Relaxed structures: TaNb2WC4

In TaNb2WC4, every Ta atom was replaced by V or Ru. Each began in the structure of TaNb2WC4, and the atoms and the lattice relaxed within its symmetry.

VNb2WC4 (Pmm2), held on the lattice of TaNb2WC4, relaxed in PBEsol (VASP):
{"group": "Pmm2", "cell": {"a": 2.852, "b": 2.987, "c": 10.388}, "sites": [["C", "1a", 0, 0, 0.3451], ["C", "1a", 0, 0, 0.8212], ["C", "1b", 0, 0.5, 0.0822], ["C", "1b", 0, 0.5, 0.5862], ["Nb", "1c", 0.5, 0, 0.9909], ["Nb", "1d", 0.5, 0.5, 0.2559], ["V", "1d", 0.5, 0.5, 0.7446], ["W", "1c", 0.5, 0, 0.5073]]}
